Relaxed structures: UCoGa5

In UCoGa5, every U atom was replaced by Sc, Y or Hf. Each began in the structure of UCoGa5, and the atoms and the lattice relaxed within its symmetry.

UCoGa5 (P4/mmm), relaxed in BEEF-vdW (VASP):
{"group": "P4/mmm", "cell": {"a": 4.263, "c": 6.723}, "sites": [["Co", "1b", 0, 0, 0.5], ["Ga", "1c", 0.5, 0.5, 0], ["Ga", "4i", 0, 0.5, 0.3066], ["U", "1a", 0, 0, 0]]}

UCoGa5 (P4/mmm), relaxed in r2SCAN+rVV10 (our DFT code):
{"group": "P4/mmm", "cell": {"a": 4.185, "c": 6.606}, "sites": [["Co", "1b", 0, 0, 0.5], ["Ga", "1c", 0.5, 0.5, 0], ["Ga", "4i", 0, 0.5, 0.3074], ["U", "1a", 0, 0, 0]]}

UCoGa5 (P4/mmm), relaxed in HISS (our DFT code):
{"group": "P4/mmm", "cell": {"a": 4.216, "c": 6.622}, "sites": [["Co", "1b", 0, 0, 0.5], ["Ga", "1c", 0.5, 0.5, 0], ["Ga", "4i", 0, 0.5, 0.3098], ["U", "1a", 0, 0, 0]]}

ScCoGa5 (P4/mmm), relaxed in r2SCAN (our DFT code):
{"group": "P4/mmm", "cell": {"a": 4.099, "c": 6.56}, "sites": [["Co", "1b", 0, 0, 0.5], ["Ga", "1c", 0.5, 0.5, 0], ["Ga", "4i", 0, 0.5, 0.3039], ["Sc", "1a", 0, 0, 0]]}

ScCoGa5 (P4/mmm), relaxed in PBEsol (our DFT code):
{"group": "P4/mmm", "cell": {"a": 4.077, "c": 6.539}, "sites": [["Co", "1b", 0, 0, 0.5], ["Ga", "1c", 0.5, 0.5, 0], ["Ga", "4i", 0, 0.5, 0.303], ["Sc", "1a", 0, 0, 0]]}

ScCoGa5 (P4/mmm), relaxed in LDA (our DFT code):
{"group": "P4/mmm", "cell": {"a": 4.029, "c": 6.466}, "sites": [["Co", "1b", 0, 0, 0.5], ["Ga", "1c", 0.5, 0.5, 0], ["Ga", "4i", 0, 0.5, 0.3026], ["Sc", "1a", 0, 0, 0]]}

ScCoGa5 (P4/mmm), relaxed in BEEF-vdW (VASP):
{"group": "P4/mmm", "cell": {"a": 4.158, "c": 6.656}, "sites": [["Co", "1b", 0, 0, 0.5], ["Ga", "1c", 0.5, 0.5, 0], ["Ga", "4i", 0, 0.5, 0.3029], ["Sc", "1a", 0, 0, 0]]}

ScCoGa5 (P4/mmm), relaxed in r2SCAN+rVV10 (our DFT code):
{"group": "P4/mmm", "cell": {"a": 4.083, "c": 6.539}, "sites": [["Co", "1b", 0, 0, 0.5], ["Ga", "1c", 0.5, 0.5, 0], ["Ga", "4i", 0, 0.5, 0.3036], ["Sc", "1a", 0, 0, 0]]}

ScCoGa5 (P4/mmm), relaxed in HSE06 (our DFT code):
{"group": "P4/mmm", "cell": {"a": 4.095, "c": 6.602}, "sites": [["Co", "1b", 0, 0, 0.5], ["Ga", "1c", 0.5, 0.5, 0], ["Ga", "4i", 0, 0.5, 0.3046], ["Sc", "1a", 0, 0, 0]]}

ScCoGa5 (P4/mmm), relaxed in HISS (our DFT code):
{"group": "P4/mmm", "cell": {"a": 4.072, "c": 6.556}, "sites": [["Co", "1b", 0, 0, 0.5], ["Ga", "1c", 0.5, 0.5, 0], ["Ga", "4i", 0, 0.5, 0.3048], ["Sc", "1a", 0, 0, 0]]}

YCoGa5 (P4/mmm), relaxed in LDA (our DFT code):
{"group": "P4/mmm", "cell": {"a": 4.112, "c": 6.655}, "sites": [["Co", "1b", 0, 0, 0.5], ["Ga", "1c", 0.5, 0.5, 0], ["Ga", "4i", 0, 0.5, 0.3108], ["Y", "1a", 0, 0, 0]]}

YCoGa5 (P4/mmm), relaxed in BEEF-vdW (VASP):
{"group": "P4/mmm", "cell": {"a": 4.246, "c": 6.855}, "sites": [["Co", "1b", 0, 0, 0.5], ["Ga", "1c", 0.5, 0.5, 0], ["Ga", "4i", 0, 0.5, 0.3109], ["Y", "1a", 0, 0, 0]]}

YCoGa5 (P4/mmm), relaxed in HSE06 (our DFT code):
{"group": "P4/mmm", "cell": {"a": 4.178, "c": 6.793}, "sites": [["Co", "1b", 0, 0, 0.5], ["Ga", "1c", 0.5, 0.5, 0], ["Ga", "4i", 0, 0.5, 0.3123], ["Y", "1a", 0, 0, 0]]}

YCoGa5 (P4/mmm), relaxed in HISS (our DFT code):
{"group": "P4/mmm", "cell": {"a": 4.157, "c": 6.749}, "sites": [["Co", "1b", 0, 0, 0.5], ["Ga", "1c", 0.5, 0.5, 0], ["Ga", "4i", 0, 0.5, 0.3126], ["Y", "1a", 0, 0, 0]]}

HfCoGa5 (P4/mmm), relaxed in r2SCAN (our DFT code):
{"group": "P4/mmm", "cell": {"a": 4.098, "c": 6.531}, "sites": [["Co", "1b", 0, 0, 0.5], ["Ga", "1c", 0.5, 0.5, 0], ["Ga", "4i", 0, 0.5, 0.304], ["Hf", "1a", 0, 0, 0]]}

HfCoGa5 (P4/mmm), relaxed in PBEsol (our DFT code):
{"group": "P4/mmm", "cell": {"a": 4.081, "c": 6.515}, "sites": [["Co", "1b", 0, 0, 0.5], ["Ga", "1c", 0.5, 0.5, 0], ["Ga", "4i", 0, 0.5, 0.3032], ["Hf", "1a", 0, 0, 0]]}

HfCoGa5 (P4/mmm), relaxed in LDA (our DFT code):
{"group": "P4/mmm", "cell": {"a": 4.035, "c": 6.45}, "sites": [["Co", "1b", 0, 0, 0.5], ["Ga", "1c", 0.5, 0.5, 0], ["Ga", "4i", 0, 0.5, 0.3031], ["Hf", "1a", 0, 0, 0]]}

HfCoGa5 (P4/mmm), relaxed in BEEF-vdW (VASP):
{"group": "P4/mmm", "cell": {"a": 4.156, "c": 6.626}, "sites": [["Co", "1b", 0, 0, 0.5], ["Ga", "1c", 0.5, 0.5, 0], ["Ga", "4i", 0, 0.5, 0.3029], ["Hf", "1a", 0, 0, 0]]}

HfCoGa5 (P4/mmm), relaxed in r2SCAN+rVV10 (our DFT code):
{"group": "P4/mmm", "cell": {"a": 4.082, "c": 6.513}, "sites": [["Co", "1b", 0, 0, 0.5], ["Ga", "1c", 0.5, 0.5, 0], ["Ga", "4i", 0, 0.5, 0.3039], ["Hf", "1a", 0, 0, 0]]}

HfCoGa5 (P4/mmm), relaxed in HSE06 (our DFT code):
{"group": "P4/mmm", "cell": {"a": 4.103, "c": 6.552}, "sites": [["Co", "1b", 0, 0, 0.5], ["Ga", "1c", 0.5, 0.5, 0], ["Ga", "4i", 0, 0.5, 0.3046], ["Hf", "1a", 0, 0, 0]]}

HfCoGa5 (P4/mmm), relaxed in HISS (our DFT code):
{"group": "P4/mmm", "cell": {"a": 4.081, "c": 6.506}, "sites": [["Co", "1b", 0, 0, 0.5], ["Ga", "1c", 0.5, 0.5, 0], ["Ga", "4i", 0, 0.5, 0.3049], ["Hf", "1a", 0, 0, 0]]}

YCoGa5 (P4/mmm), held on the lattice of UCoGa5, relaxed in r2SCAN (our DFT code):
{"group": "P4/mmm", "cell": {"a": 4.202, "c": 6.627}, "sites": [["Co", "1b", 0, 0, 0.5], ["Ga", "1c", 0.5, 0.5, 0], ["Ga", "4i", 0, 0.5, 0.3109], ["Y", "1a", 0, 0, 0]]}

YCoGa5 (P4/mmm), held on the lattice of UCoGa5, relaxed in PBEsol (our DFT code):
{"group": "P4/mmm", "cell": {"a": 4.179, "c": 6.593}, "sites": [["Co", "1b", 0, 0, 0.5], ["Ga", "1c", 0.5, 0.5, 0], ["Ga", "4i", 0, 0.5, 0.3096], ["Y", "1a", 0, 0, 0]]}

YCoGa5 (P4/mmm), held on the lattice of UCoGa5, relaxed in LDA (our DFT code):
{"group": "P4/mmm", "cell": {"a": 4.139, "c": 6.537}, "sites": [["Co", "1b", 0, 0, 0.5], ["Ga", "1c", 0.5, 0.5, 0], ["Ga", "4i", 0, 0.5, 0.3098], ["Y", "1a", 0, 0, 0]]}

YCoGa5 (P4/mmm), held on the lattice of UCoGa5, relaxed in BEEF-vdW (VASP):
{"group": "P4/mmm", "cell": {"a": 4.263, "c": 6.723}, "sites": [["Co", "1b", 0, 0, 0.5], ["Ga", "1c", 0.5, 0.5, 0], ["Ga", "4i", 0, 0.5, 0.3096], ["Y", "1a", 0, 0, 0]]}

YCoGa5 (P4/mmm), held on the lattice of UCoGa5, relaxed in r2SCAN+rVV10 (our DFT code):
{"group": "P4/mmm", "cell": {"a": 4.185, "c": 6.606}, "sites": [["Co", "1b", 0, 0, 0.5], ["Ga", "1c", 0.5, 0.5, 0], ["Ga", "4i", 0, 0.5, 0.3106], ["Y", "1a", 0, 0, 0]]}

YCoGa5 (P4/mmm), held on the lattice of UCoGa5, relaxed in HSE06 (our DFT code):
{"group": "P4/mmm", "cell": {"a": 4.193, "c": 6.622}, "sites": [["Co", "1b", 0, 0, 0.5], ["Ga", "1c", 0.5, 0.5, 0], ["Ga", "4i", 0, 0.5, 0.3107], ["Y", "1a", 0, 0, 0]]}

YCoGa5 (P4/mmm), held on the lattice of UCoGa5, relaxed in HISS (our DFT code):
{"group": "P4/mmm", "cell": {"a": 4.216, "c": 6.621}, "sites": [["Co", "1b", 0, 0, 0.5], ["Ga", "1c", 0.5, 0.5, 0], ["Ga", "4i", 0, 0.5, 0.3118], ["Y", "1a", 0, 0, 0]]}
